Computed properties of ScZr2Ir2NiAl3 (Amm2)

The starting structure is a calculated one from the Open Quantum Materials Database.

How was it computed?
r2SCAN: meta-GGA DFT (our DFT code), gave the structure
PBEsol: plane-wave DFT (our DFT code), relaxed for itself

Computing times, on virtual CPUs of a shared AMD EPYC server
Method | k-points | One run
r2SCAN (our DFT code) | 10×6×6 | 1.9 min on 1 CPU
PBEsol (our DFT code) | 10×6×6 | 78 s on 1 CPU
OFR2 (VASP) | 10×6×6 | not given
rSCAN (GPAW) | 10×6×6 | not given
HSE06 (our DFT code) | 10×6×6 | 89 s on 8 CPUs
HISS (our DFT code) | 10×6×6 | 76 s on 8 CPUs
One run is the wall time to compute the 9-atom cell from scratch, at fixed geometry with those k-points, plus any analysis of its bands, orbitals and charges, which differs between methods.

The properties listed below are for a state with no moment on Ni. The resistivity is only the part that phonons cause in a perfect, ordered crystal, by the Boltzmann equation with harmonic phonons and no thermal expansion. In tests, half of 74 compounds measured 1.1 to 2 times r2SCAN's value, or 1.2 to 2.1 times PBEsol's, in part from their defects. A quarter measured more, carbides often several times as much, and a few about a third less than was computed. Spin-orbit coupling is left out, and can matter with Ir: in tests with Ta, W, Re, Ir and Pt, leaving it out put the resistivity 4 to 36% low. The mean over directions is the inverse of the mean conductivity, and is near a polycrystal's value. The k-mesh alone can make changes of about 3% in the density of states, so its trend here is hardly resolved.

Where are the atoms?
Orthorhombic, Amm2 (No. 38), with a = 3.499 Å, b = 12.191 Å, c = 7.053 Å
Al 2b (1/2, 0, 0.346), 4e (1/2, 0.3794, 0.219)
Sc 2a (0, 0, 0.001)
Ni 2a (0, 0, 0.589)
Zr 4d (0, 0.2035, 0.392)
Ir 4e (1/2, 0.1685, 0.096)

What does the calculation predict?
Property | r2SCAN | PBEsol
Formation energy (eV/atom) | −0.905 | −0.835
Volume per atom (Å³) | 16.71 | 16.43
Resistivity from phonons at 300 K (mean over directions), in μΩ cm | 38.5 | 38.5
Bulk modulus (GPa) | n/a | 157

It has no band gap in r2SCAN. It has none in HSE06 or HISS either.

What is known of its stability?
At 0 K, r2SCAN finds no imaginary vibration in a supercell of 144 atoms, though the machine-learned potential SevenNet-0 finds it unstable, with imaginary vibration in a supercell of 36 atoms (down to 38i cm⁻¹).